Relaxed structures from a DFT study of interstitial N in Pb2ZrTiO6 (R3m)

They can include metastable forms and reference structures, such as a clean host or a free molecule. Learned potentials proposed many of the starting structures, and made any amorphous part.

A periodic cell (NO78Pb26Ti13Zr13, charge -3), relaxed in r2SCAN:
131
Lattice="11.4679 -3.3105 4.7477 8.6009 1.6552 -9.4954 2.867 8.2762 9.4954" pbc="T T T"
O 9.954 2.336 -7.666
Ti 8.591 1.629 -6.254
O 8.69 3.32 -5.351
O 10.016 0.79 -5.331
O 12.884 0.842 -5.336
O 15.763 0.8 -5.314
O 7.166 0.9 -5.258
Pb 11.538 3.372 -4.811
Zr 11.491 0.034 -3.885
Zr 8.656 4.973 -3.905
Zr 17.25 0.016 -3.838
O 12.954 -0.887 -2.857
O 5.626 1.735 -2.904
O 11.471 1.785 -2.896
O 17.126 1.817 -2.881
O 7.156 3.954 -2.943
O 10.159 4.141 -2.872
O 12.828 4.128 -2.883
O 18.731 -0.863 -2.842
O 15.665 -0.715 -2.816
Pb 14.429 1.602 -2.478
Pb 11.567 6.594 -2.461
Pb 8.625 1.651 -2.446
Ti 14.349 -1.659 -1.521
Ti 11.484 3.315 -1.5
Ti 17.245 3.301 -1.475
Ti 5.786 3.37 -1.502
O 2.885 0.013 -0.558
O 8.603 0.009 -0.553
O 14.31 0.028 -0.568
O 7.185 2.442 -0.576
O 10.041 2.487 -0.591
O 12.881 2.495 -0.559
O 4.238 2.58 -0.556
O 15.711 2.553 -0.611
O 11.553 4.985 -0.576
O 17.201 4.996 -0.57
O 12.853 7.529 -0.554
O 18.537 2.448 -0.483
O 10.008 7.452 -0.529
Pb 8.345 5.003 -0.085
Pb 5.793 -0.066 -0.029
Pb 17.28 -0.068 -0.037
Pb 11.54 -0.016 -0.032
Pb 14.35 4.984 -0.029
Pb 11.5 9.828 -0.029
Zr 14.373 1.667 0.83
Zr 2.878 1.627 0.9
Zr 8.634 1.652 0.87
Zr 11.413 6.575 0.882
Zr 17.242 6.572 0.9
O 11.444 -1.507 1.877
O 7.123 0.749 1.877
O 12.823 0.84 1.867
O 4.432 0.853 1.894
O 10.155 0.854 1.89
O 15.886 0.85 1.859
O 8.519 3.434 1.868
O 14.268 3.42 1.899
O 20.005 3.409 1.926
O 15.695 5.74 1.933
O 13.021 5.818 1.85
O 7.234 5.858 1.913
O 11.426 8.349 1.884
O 9.955 5.74 1.959
O 18.72 5.854 2.003
O 2.575 3.258 2.051
Pb 5.85 3.173 2.237
Pb 8.616 -1.762 2.314
Pb 14.458 -1.792 2.303
Pb 11.567 3.191 2.283
Pb 8.475 8.139 2.254
Pb 14.309 8.193 2.286
Pb 17.319 3.252 2.375
Ti 11.468 -0.042 3.243
Ti 5.756 -0.033 3.263
Ti 8.649 4.93 3.258
Ti 14.338 4.968 3.259
Ti 20.063 4.967 3.273
N 17.372 1.703 4.116
O 12.811 4.23 4.136
O 10.022 -0.797 4.183
O 12.896 -0.804 4.191
O 5.755 1.609 4.243
O 11.477 1.673 4.179
O 9.978 4.088 4.238
O 4.296 4.158 4.165
O 7.149 4.184 4.186
O 18.607 4.227 4.237
O 8.608 6.625 4.194
O 14.291 6.634 4.179
O 15.668 4.14 4.325
O 20.036 6.635 4.275
Pb 14.441 1.42 4.372
Pb 8.659 1.682 4.74
Pb 17.338 6.533 4.674
Pb 5.802 6.617 4.661
Pb 11.517 6.627 4.715
Zr 5.764 3.33 5.604
Zr 11.557 3.296 5.617
Zr 8.622 8.243 5.632
Zr 17.006 3.221 5.759
O 15.775 1.537 6.174
O 7.318 2.55 6.601
O 13.129 2.551 6.608
O 11.417 5.072 6.631
O 17.386 5.183 6.568
O 10.148 7.447 6.642
O 12.805 7.449 6.624
O 4.418 7.464 6.636
O 10.022 2.447 6.671
O 5.656 5.054 6.691
O 7.13 7.42 6.734
Pb 11.702 -0.015 7.045
Pb 14.358 5.123 7.034
Pb 8.697 4.875 7.061
O 15.801 3.371 7.488
Ti 14.572 1.796 7.786
Ti 5.768 6.59 8.011
Ti 11.472 6.63 8.012
O 12.774 0.944 8.931
O 18.595 5.763 8.943
O 9.987 5.872 8.939
O 15.744 5.85 8.937
O 7.112 5.755 8.99
O 12.876 5.833 8.96
O 14.073 3.25 9.18
Pb 11.73 3.158 9.359
Zr 14.341 4.94 10.391
O 8.569 6.731 11.346
O 12.795 4.197 11.488

A periodic cell (NO78Pb26Ti13Zr13, charge -1), relaxed in r2SCAN:
131
Lattice="11.4679 -3.3105 4.7477 8.6009 1.6552 -9.4954 2.867 8.2762 9.4954" pbc="T T T"
O 9.98 2.38 -7.629
Ti 8.604 1.643 -6.232
O 10.049 0.753 -5.335
O 12.899 0.826 -5.308
O 15.75 0.807 -5.334
O 7.172 0.851 -5.289
O 8.832 3.235 -5.248
Pb 11.353 3.277 -4.791
Zr 11.459 0.005 -3.856
Zr 17.211 -0.02 -3.876
Zr 8.544 4.98 -3.896
O 16.964 1.775 -2.964
O 12.979 -0.88 -2.861
O 15.674 -0.875 -2.871
O 11.379 1.771 -2.873
O 10.154 4.178 -2.914
O 18.738 -0.772 -2.792
O 5.71 1.736 -2.807
O 7.116 4.059 -2.834
O 12.847 4.053 -2.797
Pb 14.403 1.653 -2.478
Pb 11.283 6.551 -2.451
Pb 8.544 1.675 -2.432
Ti 14.326 -1.659 -1.497
Ti 5.721 3.321 -1.489
Ti 11.459 3.308 -1.492
Ti 17.188 3.302 -1.532
N 18.466 1.955 -0.81
O 8.599 0.013 -0.569
O 14.357 0.007 -0.568
O 2.841 0.053 -0.591
O 4.257 2.527 -0.571
O 9.963 2.534 -0.59
O 15.646 2.578 -0.593
O 11.4 4.988 -0.565
O 16.943 5.109 -0.641
O 12.798 2.45 -0.507
O 7.13 2.482 -0.538
O 10.034 7.504 -0.501
O 12.892 7.523 -0.502
Pb 17.13 -0.02 -0.068
Pb 14.434 4.938 -0.077
Pb 5.727 -0.045 -0.036
Pb 11.445 0.028 -0.028
O 18.479 3.145 0.03
Pb 8.604 4.965 -0.031
Zr 2.873 1.66 0.88
Zr 8.581 1.664 0.877
Zr 14.306 1.662 0.873
Zr 11.477 6.611 0.89
Zr 17.212 6.598 0.873
O 18.712 5.663 1.849
O 11.463 -1.533 1.889
O 4.395 0.78 1.872
O 7.089 0.767 1.888
O 10.131 0.813 1.863
O 12.821 0.773 1.897
O 15.88 0.838 1.859
O 2.855 3.407 1.909
O 8.56 3.416 1.895
O 14.324 3.409 1.899
O 9.949 5.729 1.897
O 15.685 5.725 1.898
O 7.261 5.784 1.894
O 12.975 5.77 1.934
O 11.42 8.384 1.889
O 20.293 3.39 1.98
Pb 8.604 -1.666 2.322
Pb 14.325 -1.65 2.328
Pb 5.73 3.315 2.326
Pb 11.455 3.322 2.334
Pb 17.078 3.316 2.331
Pb 8.591 8.229 2.322
Pb 14.329 8.258 2.312
Ti 5.725 -0.016 3.242
Ti 11.465 0.014 3.26
Ti 20.054 4.941 3.256
Ti 8.585 4.969 3.263
Ti 14.299 4.979 3.266
O 10.002 -0.796 4.177
O 12.883 -0.811 4.196
O 5.787 1.659 4.182
O 11.472 1.672 4.186
O 17.191 1.651 4.216
O 4.247 4.136 4.225
O 9.999 4.125 4.211
O 15.716 4.122 4.232
O 18.624 4.141 4.194
O 7.122 4.175 4.174
O 12.859 4.151 4.19
O 8.616 6.635 4.184
O 14.357 6.615 4.204
O 20.043 6.636 4.182
Pb 8.48 1.631 4.672
Pb 14.318 1.675 4.723
Pb 5.738 6.646 4.738
Pb 11.46 6.619 4.731
Pb 17.194 6.623 4.722
Zr 5.671 3.316 5.639
Zr 11.426 3.306 5.649
Zr 17.187 3.31 5.641
Zr 8.595 8.291 5.646
O 7.261 2.485 6.575
O 13.002 2.466 6.604
O 11.469 5.061 6.642
O 17.193 5.07 6.63
O 4.402 7.429 6.623
O 7.08 7.411 6.626
O 10.137 7.43 6.632
O 12.828 7.371 6.628
O 9.967 2.392 6.719
O 15.689 2.416 6.664
O 5.785 5.063 6.674
Pb 11.54 -0.025 6.991
Pb 8.461 4.951 7.048
Pb 14.304 5.005 7.057
Ti 14.326 1.678 8
Ti 5.7 6.632 8.02
Ti 11.448 6.625 8.003
O 12.802 0.918 8.886
O 14.316 3.328 8.943
O 10.035 5.805 8.95
O 12.903 5.816 8.937
O 15.759 5.808 8.931
O 18.612 5.753 8.926
O 7.157 5.908 8.977
Pb 11.569 3.371 9.443
Pb 2.898 8.221 9.467
Zr 14.344 4.99 10.393
O 12.818 4.156 11.41
O 8.602 6.71 11.378

A periodic cell (NO78Pb26Ti13Zr13, charge +1, atomic moments summing to 1.5 μB), relaxed in r2SCAN:
131
Lattice="11.4679 -3.3105 4.7477 8.6009 1.6552 -9.4954 2.867 8.2762 9.4954" pbc="T T T"
O 9.965 2.457 -7.642
Ti 8.614 1.619 -6.227
O 15.784 0.824 -5.363
O 10.065 0.785 -5.333
O 12.91 0.847 -5.29
O 7.179 0.865 -5.279
O 8.817 3.272 -5.275
Pb 11.449 3.155 -4.818
Zr 11.464 -0.045 -3.859
Zr 17.217 -0.011 -3.865
Zr 8.715 4.9 -3.799
O 16.936 1.819 -3.003
O 15.68 -0.867 -2.883
O 11.402 1.728 -2.872
O 7.159 4.036 -2.869
O 12.998 -0.875 -2.842
O 18.743 -0.772 -2.804
O 5.694 1.74 -2.85
O 12.884 4 -2.812
O 10.223 4.125 -2.848
Pb 14.337 1.543 -2.495
Pb 8.632 1.624 -2.443
Pb 11.385 6.668 -2.406
Ti 16.967 3.478 -1.737
Ti 14.313 -1.686 -1.505
Ti 5.768 3.321 -1.508
Ti 11.503 3.308 -1.475
N 18.445 1.954 -0.827
O 16.998 5.068 -0.66
O 2.872 0.043 -0.595
O 8.627 -0.007 -0.571
O 14.403 -0.012 -0.561
O 4.281 2.549 -0.583
O 7.155 2.465 -0.562
O 10.004 2.507 -0.593
O 15.661 2.595 -0.649
O 12.826 2.403 -0.507
O 11.498 4.969 -0.536
O 10.047 7.48 -0.528
O 12.893 7.514 -0.522
Pb 17.097 -0.163 -0.049
Pb 5.771 -0.063 -0.045
Pb 11.483 0.071 -0.035
O 18.461 2.96 -0.049
Pb 8.583 4.962 -0.027
Pb 14.344 4.97 -0.038
Zr 2.925 1.627 0.843
Zr 8.599 1.658 0.857
Zr 14.348 1.674 0.856
Zr 11.46 6.606 0.905
Zr 17.207 6.582 0.862
O 15.916 0.847 1.847
O 11.446 -1.527 1.887
O 12.877 0.747 1.888
O 4.425 0.806 1.886
O 7.127 0.756 1.879
O 10.181 0.875 1.868
O 2.758 3.392 1.873
O 8.579 3.413 1.887
O 14.329 3.426 1.883
O 9.953 5.743 1.908
O 18.73 5.7 1.857
O 7.28 5.786 1.87
O 13.003 5.81 1.932
O 15.686 5.752 1.889
O 11.453 8.4 1.887
O 20.223 3.375 1.955
Pb 8.582 -1.71 2.305
Pb 14.338 -1.597 2.3
Pb 5.726 3.32 2.288
Pb 11.418 3.267 2.331
Pb 8.572 8.199 2.301
Pb 14.331 8.155 2.301
Pb 17.108 3.301 2.356
Ti 5.716 -0.032 3.227
Ti 11.468 -0.007 3.248
Ti 8.576 4.949 3.263
Ti 14.292 4.943 3.268
Ti 20.051 4.939 3.251
O 7.087 4.206 4.14
O 10.009 -0.769 4.175
O 12.884 -0.824 4.194
O 5.827 1.649 4.172
O 11.519 1.668 4.187
O 17.26 1.661 4.186
O 4.21 4.074 4.184
O 9.999 4.117 4.215
O 15.743 4.106 4.213
O 12.873 4.167 4.202
O 18.629 4.165 4.2
O 8.613 6.625 4.184
O 14.374 6.609 4.197
O 20.065 6.639 4.176
Pb 8.416 1.514 4.506
Pb 14.28 1.658 4.701
Pb 11.467 6.532 4.72
Pb 17.226 6.578 4.715
Pb 5.744 6.664 4.711
Zr 5.602 3.35 5.581
Zr 17.173 3.291 5.648
Zr 8.62 8.261 5.634
Zr 11.372 3.245 5.662
O 7.275 2.587 6.499
O 13.022 2.5 6.603
O 11.484 5.034 6.632
O 5.728 5.063 6.644
O 17.226 5.057 6.635
O 12.823 7.349 6.629
O 4.393 7.414 6.63
O 7.095 7.377 6.611
O 10.129 7.386 6.642
O 15.71 2.359 6.659
O 9.979 2.351 6.768
Pb 11.713 -0.202 6.917
Pb 14.21 4.935 7.027
Pb 8.481 5.072 7.027
Ti 14.284 1.666 7.996
Ti 5.703 6.639 8.005
Ti 11.456 6.607 8.003
O 12.782 0.899 8.891
O 14.306 3.299 8.947
O 12.891 5.747 8.926
O 10.035 5.807 8.94
O 15.783 5.783 8.945
O 18.648 5.778 8.926
O 7.168 5.878 8.941
Pb 11.604 3.376 9.452
Pb 2.887 8.228 9.465
Zr 14.359 5.007 10.384
O 12.841 4.109 11.388
O 8.596 6.707 11.361

A periodic cell (NO78Pb26Ti13Zr13, charge +3), relaxed in r2SCAN:
131
Lattice="11.4679 -3.3105 4.7477 8.6009 1.6552 -9.4954 2.867 8.2762 9.4954" pbc="T T T"
O 9.993 2.443 -7.589
Ti 8.636 1.642 -6.246
O 12.905 0.84 -5.292
O 15.764 0.839 -5.268
O 7.157 0.87 -5.294
O 10.043 0.892 -5.263
O 8.498 3.324 -5.316
Pb 11.546 3.321 -4.808
Zr 17.255 -0.015 -3.877
Zr 8.613 4.943 -3.875
Zr 11.542 0.026 -3.838
O 5.532 1.91 -2.96
O 12.972 -1.004 -2.88
O 15.722 -0.912 -2.873
O 18.756 -0.899 -2.876
O 17.154 1.745 -2.863
O 10.075 4.05 -2.869
O 6.967 4.159 -2.899
O 12.773 4.166 -2.891
O 11.446 1.771 -2.848
Pb 14.619 1.861 -2.796
Pb 8.787 1.561 -2.478
Pb 11.556 6.618 -2.442
Ti 14.381 -1.759 -1.577
Ti 17.215 3.336 -1.468
Ti 11.409 3.374 -1.535
Ti 5.862 3.277 -1.442
O 7.17 2.338 -0.598
O 4.308 2.494 -0.587
O 10.023 2.492 -0.563
O 18.643 2.51 -0.563
O 12.862 2.625 -0.568
O 11.372 5.01 -0.594
O 17.168 4.97 -0.558
O 14.388 -0.174 -0.527
O 2.865 -0.004 -0.532
O 8.708 -0.023 -0.514
O 15.778 2.433 -0.536
O 12.978 7.356 -0.533
O 10.115 7.508 -0.52
O 5.902 4.83 -0.398
Pb 17.405 -0.008 -0.212
Pb 14.425 5.177 -0.2
Pb 11.273 -0.109 -0.06
Pb 0.063 0.027 -0.011
Pb 5.766 0.02 -0.014
Pb 8.653 5.02 -0.03
Zr 14.107 1.504 0.426
Zr 2.918 1.69 0.873
Zr 8.624 1.685 0.892
Zr 11.543 6.596 0.919
O 13.003 5.489 1.82
O 11.46 -1.554 1.859
O 4.374 0.75 1.902
O 7.084 0.791 1.896
O 10.113 0.77 1.895
O 12.836 0.814 1.859
O 2.825 3.417 1.916
O 8.549 3.436 1.866
O 20.066 3.399 1.896
O 15.675 5.666 1.856
O 18.703 5.702 1.894
O 9.96 5.768 1.897
O 11.555 8.342 1.934
O 7.229 5.782 1.964
O 15.646 1.156 2.078
O 14.587 3.037 2.055
Pb 17.655 3.576 2.167
Pb 14.366 -1.688 2.32
Pb 8.665 -1.586 2.325
Pb 11.489 3.354 2.32
Pb 5.855 3.475 2.257
Pb 8.606 8.223 2.293
Pb 14.382 8.474 2.307
N 15.457 2.295 2.665
Ti 11.52 0.026 3.239
Ti 5.774 0.037 3.256
Ti 8.625 5.013 3.266
Ti 20.217 5.014 3.281
Ti 14.377 5.095 3.316
O 10.052 4.109 4.149
O 10.05 -0.811 4.173
O 12.906 -0.832 4.197
O 11.472 1.646 4.221
O 7.201 4.125 4.2
O 12.953 4.091 4.175
O 18.712 4.138 4.198
O 4.322 4.161 4.183
O 20.101 6.642 4.177
O 14.234 6.688 4.171
O 5.713 1.609 4.283
O 15.78 4.339 4.305
O 8.65 6.609 4.261
Pb 8.703 1.682 4.682
Pb 17.264 6.599 4.685
Pb 5.834 6.702 4.668
Pb 11.475 6.716 4.737
Pb 14.193 1.646 4.868
Zr 17.192 3.285 5.544
Zr 5.748 3.373 5.606
Zr 11.457 3.365 5.625
Zr 8.611 8.361 5.657
O 9.903 2.476 6.608
O 15.658 2.466 6.644
O 17.273 5.019 6.614
O 11.426 5.117 6.62
O 12.81 7.471 6.637
O 7.168 2.347 6.662
O 12.921 2.433 6.684
O 5.773 5.066 6.676
O 4.389 7.386 6.687
O 7.092 7.439 6.662
O 10.109 7.493 6.695
Pb 14.445 4.952 7.017
Pb 11.536 0.033 7.056
Pb 8.66 5.037 7.056
Ti 5.757 6.647 7.993
Ti 11.487 6.615 8.007
Ti 14.353 1.657 8.052
O 15.809 5.66 8.903
O 18.632 5.656 8.895
O 10.038 5.805 8.943
O 12.922 5.802 8.935
O 12.904 0.797 8.96
O 14.264 3.283 8.979
O 7.17 5.766 8.95
Pb 11.588 3.352 9.418
Zr 8.609 5.006 10.392
Zr 14.393 4.953 10.377
O 12.818 4.095 11.37
O 8.598 6.719 11.41

A periodic cell (NO78Pb26Ti13Zr13, charge -2, atomic moments summing to 0.7 μB), relaxed in r2SCAN:
131
Lattice="11.4679 -3.3105 4.7477 8.6009 1.6552 -9.4954 2.867 8.2762 9.4954" pbc="T T T"
O 9.943 2.415 -7.629
Ti 8.592 1.63 -6.24
O 7.19 0.848 -5.276
O 10.036 0.808 -5.325
O 12.897 0.848 -5.326
O 15.772 0.79 -5.313
O 8.619 3.307 -5.296
Pb 11.545 3.37 -4.791
Zr 11.511 0.038 -3.887
Zr 8.661 4.972 -3.88
Zr 17.256 0.017 -3.836
O 12.967 -0.883 -2.853
O 5.768 1.777 -2.918
O 11.484 1.794 -2.892
O 17.153 1.819 -2.88
O 7.118 4.104 -2.851
O 10.167 4.146 -2.859
O 12.828 4.155 -2.894
O 18.722 -0.886 -2.833
O 15.675 -0.698 -2.804
Pb 8.652 1.586 -2.45
Pb 14.437 1.607 -2.466
Pb 11.562 6.559 -2.465
Ti 14.365 -1.652 -1.512
Ti 5.761 3.217 -1.529
Ti 11.489 3.307 -1.49
Ti 17.258 3.306 -1.475
O 8.65 0 -0.552
O 14.309 0.026 -0.56
O 7.179 2.373 -0.585
O 10.055 2.489 -0.569
O 12.904 2.507 -0.565
O 15.741 2.532 -0.595
O 11.545 4.981 -0.569
O 17.21 4.994 -0.566
O 12.86 7.52 -0.572
O 2.867 0.011 -0.544
O 18.556 2.464 -0.48
O 4.297 2.553 -0.546
O 10.007 7.448 -0.513
Pb 5.779 -0.081 -0.025
Pb 11.548 -0.017 -0.043
Pb 17.306 -0.004 -0.041
Pb 8.446 4.987 -0.019
Pb 14.361 4.953 -0.03
Pb 11.494 9.846 -0.022
Zr 2.884 1.625 0.895
Zr 8.637 1.631 0.873
Zr 14.383 1.649 0.85
Zr 11.449 6.587 0.876
Zr 17.249 6.567 0.903
O 13.043 5.814 1.848
O 11.517 -1.514 1.857
O 7.127 0.731 1.881
O 10.15 0.817 1.904
O 15.877 0.812 1.878
O 4.428 0.858 1.906
O 12.814 0.855 1.867
O 2.604 3.343 1.938
O 8.527 3.431 1.853
O 14.288 3.414 1.898
O 20.064 3.443 1.896
O 9.975 5.728 1.938
O 15.718 5.707 1.931
O 7.277 5.882 1.945
O 11.483 8.36 1.882
O 18.725 5.838 2
Pb 5.862 3.176 2.223
Pb 8.599 -1.778 2.316
Pb 14.264 -1.808 2.285
Pb 11.577 3.214 2.283
Pb 8.514 8.167 2.264
Pb 14.314 8.2 2.295
Pb 17.277 3.243 2.365
Ti 11.45 -0.033 3.233
Ti 5.766 -0.024 3.268
Ti 8.657 4.948 3.274
Ti 14.357 4.965 3.262
Ti 20.07 4.951 3.272
O 12.924 -0.819 4.149
O 4.327 4.153 4.107
O 12.829 4.213 4.128
O 10.043 -0.834 4.179
O 11.495 1.651 4.199
N 17.427 1.661 4.17
O 10.001 4.077 4.224
O 7.178 4.179 4.188
O 18.603 4.173 4.213
O 8.654 6.618 4.226
O 14.314 6.635 4.178
O 5.773 1.606 4.255
O 15.687 4.126 4.315
O 20.015 6.615 4.288
Pb 14.304 1.451 4.45
Pb 8.66 1.69 4.743
Pb 5.8 6.647 4.656
Pb 17.35 6.574 4.672
Pb 11.512 6.653 4.711
Zr 5.776 3.335 5.594
Zr 11.545 3.32 5.618
Zr 8.621 8.252 5.638
Zr 17.067 3.265 5.754
O 15.89 1.565 6.066
O 7.322 2.555 6.608
O 13.169 2.582 6.568
O 11.426 5.086 6.627
O 17.416 5.202 6.57
O 4.448 7.515 6.627
O 12.817 7.464 6.622
O 10.037 2.448 6.676
O 5.666 5.077 6.661
O 7.155 7.43 6.75
O 10.165 7.47 6.653
Pb 14.377 5.137 7.007
Pb 11.704 -0.027 7.057
Pb 8.678 4.89 7.068
O 15.81 3.367 7.464
Ti 14.606 1.812 7.761
Ti 5.771 6.588 8.007
Ti 11.479 6.621 8.013
O 12.794 0.907 8.911
O 12.9 5.816 8.946
O 15.77 5.833 8.928
O 10.001 5.873 8.945
O 7.12 5.753 8.983
O 18.625 5.774 8.954
O 14.1 3.209 9.187
Pb 11.731 3.125 9.349
Zr 14.321 4.925 10.371
O 8.565 6.72 11.358
O 12.809 4.215 11.508

A periodic cell (NO78Pb26Ti13Zr13, atomic moments summing to 0.8 μB), relaxed in r2SCAN:
131
Lattice="11.4679 -3.3105 4.7477 8.6009 1.6552 -9.4954 2.867 8.2762 9.4954" pbc="T T T"
O 9.967 2.456 -7.64
Ti 8.62 1.621 -6.227
O 15.773 0.807 -5.359
O 10.072 0.762 -5.339
O 12.924 0.824 -5.299
O 7.189 0.853 -5.286
O 8.852 3.244 -5.263
Pb 11.38 3.245 -4.799
Zr 11.478 -0.008 -3.856
Zr 17.235 -0.015 -3.873
Zr 8.599 4.964 -3.877
O 16.924 1.797 -3.004
O 15.678 -0.851 -2.886
O 5.715 1.761 -2.862
O 11.379 1.762 -2.873
O 7.128 4.08 -2.851
O 10.17 4.171 -2.906
O 13 -0.872 -2.845
O 18.744 -0.772 -2.788
O 12.857 4.043 -2.795
Pb 14.411 1.583 -2.494
Pb 8.607 1.669 -2.441
Pb 11.318 6.57 -2.44
Ti 17.117 3.362 -1.592
Ti 14.323 -1.671 -1.504
Ti 5.751 3.322 -1.498
Ti 11.486 3.308 -1.487
N 18.463 2.001 -0.826
O 8.63 0.01 -0.569
O 14.402 0.009 -0.567
O 2.83 0.055 -0.593
O 4.28 2.529 -0.582
O 7.148 2.476 -0.561
O 9.978 2.533 -0.593
O 15.663 2.583 -0.615
O 11.434 4.986 -0.558
O 16.941 5.118 -0.649
O 12.807 2.439 -0.5
O 10.056 7.506 -0.514
O 12.908 7.512 -0.507
Pb 14.407 4.951 -0.06
Pb 5.772 -0.074 -0.044
Pb 17.09 -0.127 -0.048
Pb 11.46 0.054 -0.026
O 18.447 3.086 -0.021
Pb 8.605 4.97 -0.036
Zr 2.932 1.637 0.857
Zr 8.597 1.664 0.872
Zr 14.327 1.669 0.867
Zr 11.483 6.608 0.892
Zr 17.217 6.585 0.868
O 11.478 -1.524 1.888
O 4.417 0.786 1.887
O 7.105 0.769 1.875
O 10.163 0.848 1.864
O 12.852 0.768 1.895
O 15.896 0.841 1.853
O 2.784 3.399 1.889
O 8.557 3.42 1.892
O 14.354 3.421 1.888
O 9.958 5.74 1.899
O 18.724 5.681 1.856
O 7.274 5.787 1.885
O 12.988 5.777 1.936
O 15.678 5.765 1.893
O 11.457 8.399 1.879
O 20.292 3.4 1.961
Pb 8.605 -1.697 2.319
Pb 14.317 -1.631 2.314
Pb 5.767 3.319 2.318
Pb 11.449 3.311 2.343
Pb 8.591 8.225 2.31
Pb 14.371 8.2 2.311
Pb 17.077 3.292 2.363
Ti 5.737 -0.022 3.236
Ti 11.471 0.014 3.259
Ti 20.059 4.934 3.258
Ti 8.59 4.969 3.26
Ti 14.3 4.967 3.27
O 10.016 -0.781 4.178
O 12.893 -0.795 4.201
O 5.828 1.657 4.187
O 11.506 1.677 4.194
O 17.224 1.657 4.204
O 4.241 4.114 4.219
O 10.013 4.135 4.209
O 15.742 4.114 4.223
O 18.641 4.142 4.193
O 7.115 4.199 4.165
O 12.88 4.156 4.197
O 8.611 6.644 4.182
O 14.369 6.612 4.207
O 20.049 6.638 4.178
Pb 8.454 1.589 4.627
Pb 14.293 1.666 4.713
Pb 5.742 6.63 4.74
Pb 11.48 6.586 4.731
Pb 17.234 6.62 4.716
Zr 5.657 3.313 5.629
Zr 8.615 8.264 5.645
Zr 11.406 3.277 5.664
Zr 17.185 3.306 5.652
O 7.282 2.532 6.562
O 13.028 2.497 6.601
O 11.493 5.053 6.642
O 17.24 5.071 6.639
O 4.402 7.421 6.63
O 7.083 7.418 6.62
O 10.148 7.42 6.644
O 12.845 7.361 6.628
O 9.969 2.393 6.742
O 15.714 2.381 6.671
O 5.782 5.067 6.663
Pb 11.703 -0.187 6.945
Pb 8.451 4.962 7.036
Pb 14.241 4.986 7.045
Ti 14.322 1.677 8.004
Ti 5.708 6.629 8.015
Ti 11.453 6.623 8.002
O 12.804 0.903 8.881
O 12.911 5.785 8.928
O 15.79 5.796 8.941
O 18.668 5.816 8.927
O 14.307 3.316 8.951
O 10.047 5.817 8.956
O 7.171 5.924 8.965
Pb 11.614 3.398 9.464
Pb 2.923 8.208 9.455
Zr 14.367 5.002 10.39
O 12.828 4.163 11.394
O 8.608 6.713 11.365

A periodic cell (NO78Pb26Ti13Zr13, charge +2, atomic moments summing to 0.8 μB), relaxed in r2SCAN:
131
Lattice="11.4679 -3.3105 4.7477 8.6009 1.6552 -9.4954 2.867 8.2762 9.4954" pbc="T T T"
O 9.975 2.444 -7.601
Ti 8.631 1.64 -6.256
O 12.903 0.845 -5.299
O 7.166 0.861 -5.293
O 10.043 0.903 -5.266
O 15.774 0.868 -5.28
O 8.492 3.332 -5.33
Pb 11.562 3.3 -4.809
Zr 11.547 0.019 -3.851
Zr 17.26 -0.022 -3.887
Zr 8.641 4.942 -3.874
O 5.543 1.896 -2.963
O 12.966 -1.02 -2.884
O 15.704 -0.863 -2.871
O 18.743 -0.932 -2.891
O 17.186 1.737 -2.875
O 10.082 4.027 -2.869
O 12.784 4.149 -2.893
O 6.998 4.153 -2.904
O 11.469 1.751 -2.84
Pb 14.649 1.796 -2.72
Pb 8.794 1.573 -2.489
Pb 11.56 6.633 -2.44
Ti 14.365 -1.737 -1.563
Ti 5.844 3.293 -1.463
Ti 17.231 3.339 -1.489
Ti 11.44 3.365 -1.525
O 7.175 2.364 -0.621
O 15.783 2.43 -0.594
O 4.315 2.478 -0.581
O 10.044 2.474 -0.562
O 18.649 2.528 -0.564
O 11.392 5.004 -0.605
O 17.165 4.973 -0.575
O 14.36 -0.133 -0.539
O 2.861 -0.006 -0.546
O 8.69 -0.021 -0.533
O 12.887 2.628 -0.54
O 12.975 7.362 -0.541
O 10.106 7.511 -0.524
O 5.912 4.84 -0.416
Pb 17.395 0.007 -0.184
Pb 14.419 5.133 -0.174
Pb 11.295 -0.093 -0.063
Pb 0.071 0.014 -0.024
Pb 5.761 0.025 -0.032
Pb 8.613 5.013 -0.029
Zr 14.144 1.528 0.515
Zr 2.906 1.691 0.875
Zr 8.621 1.677 0.876
Zr 11.525 6.597 0.905
O 12.787 0.791 1.841
O 12.997 5.489 1.805
O 11.441 -1.561 1.851
O 4.363 0.739 1.882
O 7.064 0.806 1.875
O 10.088 0.757 1.896
O 2.843 3.402 1.935
O 8.531 3.432 1.853
O 20.116 3.404 1.882
O 9.971 5.743 1.896
O 15.677 5.69 1.852
O 18.72 5.723 1.872
O 7.256 5.799 1.928
O 11.579 8.329 1.934
O 15.666 1.102 2.049
O 14.553 3.087 2.028
Pb 17.595 3.523 2.126
Pb 14.398 -1.662 2.316
Pb 8.684 -1.62 2.299
Pb 5.846 3.385 2.278
Pb 11.517 3.354 2.309
Pb 8.554 8.224 2.282
Pb 14.391 8.456 2.297
N 15.476 2.31 2.698
Ti 5.784 0.025 3.242
Ti 11.508 0.019 3.225
Ti 8.626 5.001 3.257
Ti 20.183 4.996 3.267
Ti 14.38 5.071 3.294
O 14.224 6.682 4.144
O 10.049 -0.845 4.161
O 12.903 -0.831 4.184
O 5.693 1.646 4.205
O 11.462 1.636 4.213
O 7.187 4.125 4.182
O 10.04 4.107 4.151
O 12.939 4.095 4.177
O 18.7 4.124 4.165
O 4.32 4.173 4.188
O 8.619 6.61 4.242
O 20.063 6.636 4.166
O 15.783 4.355 4.303
Pb 8.698 1.686 4.673
Pb 17.279 6.574 4.681
Pb 5.817 6.681 4.669
Pb 11.493 6.719 4.723
Pb 14.177 1.629 4.795
Zr 17.186 3.277 5.551
Zr 5.748 3.355 5.602
Zr 11.465 3.361 5.624
Zr 8.616 8.349 5.634
O 7.188 2.34 6.618
O 9.906 2.471 6.603
O 15.652 2.487 6.639
O 17.33 5.033 6.593
O 11.436 5.114 6.616
O 7.089 7.442 6.648
O 12.801 7.468 6.615
O 12.904 2.432 6.701
O 5.785 5.06 6.658
O 4.383 7.366 6.671
O 10.108 7.478 6.673
Pb 14.402 4.94 7.023
Pb 8.642 5.038 7.049
Pb 11.549 0.046 7.057
Ti 14.363 1.659 8.028
Ti 5.763 6.646 7.989
Ti 11.483 6.616 7.998
O 15.816 5.661 8.896
O 18.641 5.697 8.888
O 7.178 5.775 8.938
O 10.036 5.809 8.932
O 12.932 5.811 8.916
O 12.906 0.802 8.952
O 14.271 3.29 8.972
Pb 11.582 3.316 9.422
Zr 8.622 5.004 10.384
Zr 14.386 4.951 10.371
O 12.818 4.112 11.371
O 8.602 6.721 11.396
